Relaxed structures: HgMgSeTe

Films of HgMgSeTe with (11-20) faces were cut to different thicknesses. Each has the bulk's composition, and bare surfaces. Indices refer to the conventional cell of the ordered crystal (R3m). The in-plane lattice was held at the bulk's, and all atoms relaxed.

The (11-20) surface of HgMgSeTe (R3m), 6.7 Å film, relaxed in PBE:
12
Lattice="7.7388 0 0 -2.609 7.3324 0 0 0 17.4933" pbc="T T F"
Te 3.894 2.795 6.16
Se -1.406 6.306 6.523
Hg 3.529 0.133 6.884
Mg 6.363 3.807 7.02
Se 0.12 2.633 8.747
Hg 2.943 3.472 8.747
Te 2.722 6.342 8.747
Mg -2.353 7.297 8.747
Mg 6.363 3.807 10.473
Hg 3.529 0.133 10.61
Se -1.406 6.306 10.97
Te 3.894 2.795 11.333

The (11-20) surface of HgMgSeTe (R3m), 9.0 Å film, relaxed in PBE:
16
Lattice="7.7388 0 0 -2.609 7.3324 0 0 0 19.74" pbc="T T F"
Te 3.925 2.733 6.011
Se -1.363 6.322 6.57
Hg 3.571 0.165 7.038
Mg 6.209 3.855 7.194
Hg 2.624 3.582 8.35
Mg -2.356 7.326 8.705
Se 0.038 2.646 8.821
Te 2.699 6.368 8.919
Te 4.003 2.701 10.821
Se -1.266 6.312 10.919
Mg -1.052 3.66 11.035
Hg 1.319 7.248 11.39
Mg 7.513 0.189 12.546
Hg 2.266 3.831 12.702
Se -0.059 2.656 13.17
Te 2.62 6.399 13.729

The (11-20) surface of HgMgSeTe (R3m), 11.2 Å film, relaxed in PBE:
20
Lattice="7.7388 0 0 -2.609 7.3324 0 0 0 21.9867" pbc="T T F"
Te 3.889 2.813 6.062
Se -1.466 6.314 6.618
Hg 3.436 0.212 6.883
Mg 6.228 3.836 7.218
Hg 2.716 3.568 8.527
Te 2.668 6.401 8.683
Se 0.073 2.644 8.839
Mg -2.392 7.328 8.802
Te 3.986 2.749 10.993
Mg -1.016 3.65 10.993
Se -1.334 6.296 10.993
Hg 1.248 7.226 10.993
Se 0.073 2.644 13.148
Mg -2.392 7.328 13.185
Te 2.668 6.401 13.304
Hg 2.716 3.568 13.459
Mg 6.228 3.836 14.769
Hg 3.436 0.212 15.103
Se -1.466 6.314 15.368
Te 3.889 2.813 15.925

The (11-20) surface of HgMgSeTe (R3m), 13.5 Å film, relaxed in PBE:
24
Lattice="7.7388 0 0 -2.609 7.3324 0 0 0 24.2333" pbc="T T F"
Te 3.893 2.775 5.994
Se -1.459 6.326 6.658
Hg 3.468 0.203 6.946
Mg 6.165 3.847 7.251
Hg 2.599 3.58 8.363
Mg 0.21 0.007 8.827
Te 2.661 6.386 8.767
Se 0.021 2.658 8.876
Te 3.977 2.766 10.813
Se -1.305 6.324 11.02
Mg -1.057 3.68 11.065
Hg 1.279 7.275 11.116
Hg 2.584 3.609 13.117
Mg 0.248 0.014 13.169
Se 0 2.658 13.213
Te 2.672 6.432 13.42
Mg -1.095 3.673 15.406
Se -1.283 6.325 15.358
Te 3.965 2.719 15.467
Hg 1.294 7.246 15.871
Mg 7.47 0.181 16.983
Hg 2.163 3.869 17.287
Se -0.154 2.66 17.575
Te 2.588 6.441 18.239
